Relaxed structures: CaAl2Te4

In CaAl2Te4, every Ca atom was replaced by Sr, Cd or Ba. Each began in the structure of CaAl2Te4, and the atoms and the lattice relaxed within its symmetry.

CaAl2Te4 (I422), relaxed in rev-vdW-DF2 (CP2K):
{"group": "I422", "cell": {"a": 8.141, "c": 6.711}, "sites": [["Al", "4c", 0, 0.5, 0], ["Ca", "2a", 0, 0, 0], ["Te", "8j", 0.178, 0.322, 0.75]]}

SrAl2Te4 (I422), relaxed in rev-vdW-DF2 (CP2K):
{"group": "I422", "cell": {"a": 8.334, "c": 6.725}, "sites": [["Al", "4c", 0, 0.5, 0], ["Sr", "2a", 0, 0, 0], ["Te", "8j", 0.1738, 0.3262, 0.75]]}

CdAl2Te4 (I422), unstable to distortion according to a learned potential, relaxed in PBEsol (our DFT code):
{"group": "I422", "cell": {"a": 7.843, "c": 6.637}, "sites": [["Al", "4c", 0, 0.5, 0], ["Cd", "2a", 0, 0, 0], ["Te", "8j", 0.1847, 0.3153, 0.75]]}

CdAl2Te4 (I422), unstable to distortion according to a learned potential, relaxed in rev-vdW-DF2 (CP2K):
{"group": "I422", "cell": {"a": 8.081, "c": 6.723}, "sites": [["Al", "4c", 0, 0.5, 0], ["Cd", "2a", 0, 0, 0], ["Te", "8j", 0.1794, 0.3206, 0.75]]}

BaAl2Te4 (I422), relaxed in rev-vdW-DF2 (CP2K):
{"group": "I422", "cell": {"a": 8.608, "c": 6.742}, "sites": [["Al", "4c", 0, 0.5, 0], ["Ba", "2a", 0, 0, 0], ["Te", "8j", 0.1682, 0.3318, 0.75]]}

SrAl2Te4 (I422), held on the lattice of CaAl2Te4, relaxed in rev-vdW-DF2 (CP2K):
{"group": "I422", "cell": {"a": 8.141, "c": 6.711}, "sites": [["Al", "4c", 0, 0.5, 0], ["Sr", "2a", 0, 0, 0], ["Te", "8j", 0.1771, 0.3229, 0.75]]}
